Relaxed structures: ZrTiN2

In ZrTiN2, one Ti atom in 8 (site 2 of 3) was replaced by Fe, Sn or W. All runs used one cell of 32 atoms, in which the atoms and the lattice relaxed.

ZrTiN2 (C2), relaxed in PBEsol:
{"group": "C2", "cell": {"a": 10.767, "b": 6.229, "c": 5.375, "beta": 109.44}, "sites": [["N", "4c", 0.1222, 0.7433, 0.2459], ["N", "4c", 0.1248, 0.5063, 0.7626], ["N", "4c", 0.125, 0.2564, 0.2362], ["N", "4c", 0.1279, 0.9942, 0.7544], ["Ti", "2a", 0, 0.5052, 0], ["Ti", "2b", 0, 0.7468, 0.5], ["Ti", "4c", 0.2459, 0.7488, 0.9921], ["Zr", "2a", 0, 0.996, 0], ["Zr", "2b", 0, 0.2543, 0.5], ["Zr", "4c", 0.2489, 0.4999, 0.4997]]}

Fe substituting for Ti (site 2 of 3) in ZrTiN2 (C2), 1 in 8, spin-polarized, relaxed in PBEsol:
32
Lattice="0 -6.2427 0 3.5989 3.1213 5.0624 -7.1864 3.1213 5.0543" pbc="T T T"
Ti 0 -3.09 0
Zr 0 -0.023 0
N 0.874 -1.602 1.247
Ti -0.902 -1.585 2.545
Zr -0.903 -4.644 2.555
Zr -3.543 -3.12 2.596
Zr 1.788 -0.003 2.551
N -5.37 -3.158 3.806
N 0.013 -3.079 3.842
N -2.697 -1.54 3.776
N -5.413 0.039 3.844
N 0.02 -0.042 3.825
N -2.746 1.535 3.838
N 2.676 -1.523 3.86
Ti 0.86 -1.587 5.021
Ti -4.515 1.544 5.001
Fe -1.794 -3.013 5.058
Ti -4.448 -1.587 5.096
Zr -1.794 -0.04 5.058
Ti 0.928 1.544 5.116
N -6.264 -1.523 6.257
N -0.89 -1.54 6.341
N -3.608 -0.042 6.291
N 1.826 0.039 6.273
N -0.842 1.535 6.279
N 1.782 3.084 6.311
N -3.6 3.164 6.275
Zr -0.044 3.123 7.521
Zr -5.376 -0.003 7.566
Zr -2.684 1.598 7.562
Ti -2.685 4.658 7.572
N -4.462 4.64 8.869

Sn substituting for Ti (site 2 of 3) in ZrTiN2 (C2), 1 in 8, relaxed in PBEsol:
32
Lattice="0 -6.2749 0 3.6176 3.1374 5.1191 -7.1993 3.1374 5.0937" pbc="T T T"
Ti 0 -3.107 0
Zr 0 -0.027 0
Zr -0.88 -4.708 2.509
Ti -0.891 -1.568 2.452
Zr -3.601 -0.001 2.548
Zr 1.807 -0.002 2.573
N -2.67 -1.6 3.821
N 0.031 -0.038 3.848
N -5.367 -3.169 3.858
N -0.011 -3.084 3.884
N 2.689 -1.531 3.905
N -5.434 0.027 3.876
N 2.722 1.528 3.861
N -2.734 1.587 3.887
Ti -4.591 1.519 5.046
Sn -1.791 -3.119 5.106
Ti -4.553 -1.507 5.125
Ti 0.971 -1.507 5.087
Zr -1.791 -0.026 5.106
Ti 1.009 1.519 5.166
N -6.27 -1.531 6.308
N 1.852 0.027 6.337
N -0.848 1.587 6.326
N -3.571 3.191 6.329
N -0.911 -1.6 6.392
N -3.613 -0.038 6.365
N -6.304 1.528 6.352
N 1.786 3.106 6.355
Zr -5.389 -0.002 7.639
Zr 0.019 -0.001 7.664
Zr -2.702 1.566 7.704
Ti -2.691 4.706 7.761

W substituting for Ti (site 2 of 3) in ZrTiN2 (C2), 1 in 8, relaxed in PBEsol:
32
Lattice="0 -6.236 0 3.5987 3.118 5.0726 -7.1792 3.118 5.0597" pbc="T T T"
Ti 0 -3.085 0
Zr 0 -0.024 0
N 0.874 -1.601 1.249
Zr -0.9 -4.646 2.535
Zr -3.571 -3.119 2.548
Zr 1.79 -3.122 2.531
Ti -0.891 -1.575 2.522
N -5.364 -3.153 3.817
N -2.688 -1.565 3.783
N 0.03 -0.035 3.823
N -0.002 -3.084 3.863
N 2.675 -1.521 3.873
N -5.411 0.032 3.857
N -2.728 1.588 3.879
Ti 0.868 -1.572 5.035
Ti -4.549 1.526 5.015
W -1.79 -3.037 5.066
Ti -4.448 -1.572 5.098
Zr -1.79 -0.046 5.066
Ti 0.969 1.526 5.117
N -0.892 -1.565 6.35
N -6.255 -1.521 6.259
N -3.611 -0.035 6.309
N 1.83 0.032 6.276
N -0.853 1.588 6.253
N 1.783 3.083 6.316
N -3.578 3.152 6.269
Zr -2.68 1.59 7.597
Zr -5.37 3.114 7.601
Zr -0.009 3.117 7.584
Ti -2.689 4.661 7.61
N -4.455 4.635 8.883
